Relaxed structures: InGa3O6

One point defect at a time was put into InGa3O6: O vacancy (site 2 of 2); Ga vacancy (site 1 of 3); In vacancy. The perfect cell has 40 atoms. Its lattice was held, and the atoms relaxed.

A neutral O vacancy (site 2 of 2) in InGa3O6 (R3), 40-atom cell, relaxed in PBE:
39
Lattice="5.1895 -2.9961 4.6273 0 5.9923 4.6273 -5.1895 -2.9961 4.6273" pbc="T T T"
In 0.012 -0.016 1.884
O 0.821 -1.429 3.473
O 0.77 1.365 3.544
O -1.612 -0.042 3.565
Ga -2.686 -1.527 4.27
Ga -0.02 3.006 4.345
Ga 2.615 -1.509 4.353
Ga -0.011 -0.058 4.922
O -3.165 -2.853 5.774
O 1.953 -2.857 5.788
O 4.128 -1.365 5.766
O -3.37 -0.331 5.79
O 1.746 -0.262 5.765
O -0.637 1.589 5.795
O 1.516 3.101 5.752
O -0.873 4.214 5.765
In -0.195 -2.634 6.244
In -2.609 1.486 6.548
In 2.64 1.476 6.555
Ga 2.582 -1.541 7.286
Ga 0.022 2.97 7.27
Ga -2.688 -1.517 7.398
O -1.789 0.048 8.131
O 3.442 2.884 8.146
O 0.767 -4.387 8.16
O -1.641 -2.959 8.158
O 0.843 -1.603 8.165
O 3.375 0.047 8.158
O -4.206 1.54 8.16
O 0.994 1.518 8.159
O -1.738 2.891 8.17
Ga 0.019 -0.003 8.994
Ga 0.011 -3.002 9.437
Ga -2.58 1.475 9.543
Ga 2.573 1.514 9.551
O -0.598 -1.382 10.389
O 1.518 0.144 10.425
O -0.841 1.282 10.391
Ga 0.002 0.088 11.887

A neutral Ga vacancy (site 1 of 3) in InGa3O6 (R3), 40-atom cell, spin-polarized, relaxed in PBE:
{"group": "R3", "cell": {"a": 10.379, "c": 13.882}, "sites": [["Ga", "3a", 0, 0, 0.6456], ["Ga", "3a", 0, 0, 0.8568], ["Ga", "9b", 0.0009, 0.492, 0.6444], ["Ga", "9b", 0.1619, 0.8273, 0.6843], ["Ga", "9b", 0.1661, 0.8275, 0.1985], ["In", "3a", 0, 0, 0.1651], ["In", "9b", 0.1631, 0.3346, 0.468], ["O", "9b", 0.006, 0.3155, 0.0747], ["O", "9b", 0.0062, 0.1736, 0.2505], ["O", "9b", 0.0116, 0.6748, 0.5897], ["O", "9b", 0.0134, 0.8237, 0.0836], ["O", "9b", 0.0138, 0.8619, 0.7462], ["O", "9b", 0.0139, 0.1761, 0.5817], ["O", "9b", 0.1596, 0.7089, 0.0876], ["O", "9b", 0.1727, 0.4912, 0.5841]]}

A neutral In vacancy in InGa3O6 (R3), 40-atom cell, spin-polarized, relaxed in PBE:
{"group": "R3", "cell": {"a": 10.379, "c": 13.882}, "sites": [["Ga", "3a", 0, 0, 0.3286], ["Ga", "3a", 0, 0, 0.645], ["Ga", "3a", 0, 0, 0.8582], ["Ga", "9b", 0.0024, 0.5, 0.354], ["Ga", "9b", 0.0033, 0.5002, 0.644], ["Ga", "9b", 0.0118, 0.5023, 0.8584], ["In", "9b", 0.0037, 0.5027, 0.1383], ["O", "9b", 0.0046, 0.6602, 0.2521], ["O", "9b", 0.0078, 0.1794, 0.5876], ["O", "9b", 0.0115, 0.316, 0.0851], ["O", "9b", 0.0135, 0.8623, 0.7498], ["O", "9b", 0.0196, 0.8042, 0.081], ["O", "9b", 0.1627, 0.0023, 0.2567], ["O", "9b", 0.173, 0.4907, 0.5891], ["O", "9b", 0.1788, 0.1491, 0.4143]]}
